Relaxed structures: GeS

In a sheet of GeS, one S atom in 16 was replaced by As or I. All runs used one cell of 32 atoms, in which the atoms and the in-plane lattice relaxed.

As substituting for S in a sheet of GeS, 1 in 16, spin-polarized, relaxed in PBE (GPAW):
32
Lattice="-7.4424 8.4595 0 -7.4424 -8.4595 0 0 0 15.477" pbc="T T F"
Ge -12.094 -0.446 6.444
S -6.529 -6.331 6.514
Ge -8.407 -4.697 6.466
Ge -8.363 -0.45 6.52
Ge -4.651 -0.513 6.468
Ge -0.94 -0.45 6.52
S -10.217 2.129 6.514
Ge -4.651 3.725 6.49
Ge -8.338 3.763 6.466
S -6.512 -2.168 6.563
S -2.791 -2.168 6.563
S -10.24 -2.101 6.615
S -6.506 6.358 6.615
Ge -4.651 -4.607 6.664
S -6.511 2.072 6.662
S -2.792 2.072 6.662
S -4.651 -0.094 8.849
S -12.094 0.066 8.807
S -4.651 4.223 8.839
Ge -6.47 -6.722 8.857
S -8.405 -4.231 8.852
Ge -6.557 -2.624 8.928
Ge -2.746 -2.624 8.928
S -8.374 -0.048 8.908
S -0.929 -0.048 8.908
Ge -10.276 1.737 8.857
S -8.341 4.228 8.852
Ge -10.252 -2.57 8.983
Ge -6.499 1.574 9.03
Ge -2.804 1.574 9.03
Ge -6.494 5.889 8.983
As -4.651 -4.386 9.275

I substituting for S in a sheet of GeS, 1 in 16, relaxed in PBE (GPAW):
32
Lattice="-7.3268 8.93 0 -7.3268 -8.93 0 0 0 15.477" pbc="T T F"
Ge -4.579 -5.108 6.431
Ge -8.243 -5.005 6.436
Ge -8.247 -0.615 6.371
Ge -0.911 -0.615 6.371
Ge -11.906 -0.546 6.413
Ge -8.242 3.924 6.436
Ge -4.579 3.885 6.396
Ge -4.579 -0.587 6.487
S -10.1 -2.215 6.619
S -6.425 2.252 6.618
S -2.733 2.252 6.618
S -6.386 6.715 6.619
S -6.4 -6.672 6.667
S -6.408 -2.246 6.731
S -2.751 -2.246 6.731
S -10.085 2.258 6.667
S -8.233 -0.01 8.734
S -0.925 -0.01 8.734
S -8.313 -4.401 8.794
S -11.906 0.033 8.792
S -4.579 0.043 8.816
S -4.579 4.437 8.76
S -8.172 4.529 8.794
Ge -6.421 -7.279 9.033
Ge -10.144 -2.782 8.99
Ge -10.064 1.651 9.033
Ge -6.427 1.708 8.977
Ge -2.731 1.708 8.977
Ge -6.341 6.148 8.99
Ge -6.776 -2.502 9.093
Ge -2.383 -2.502 9.093
I -4.579 -4.506 9.408
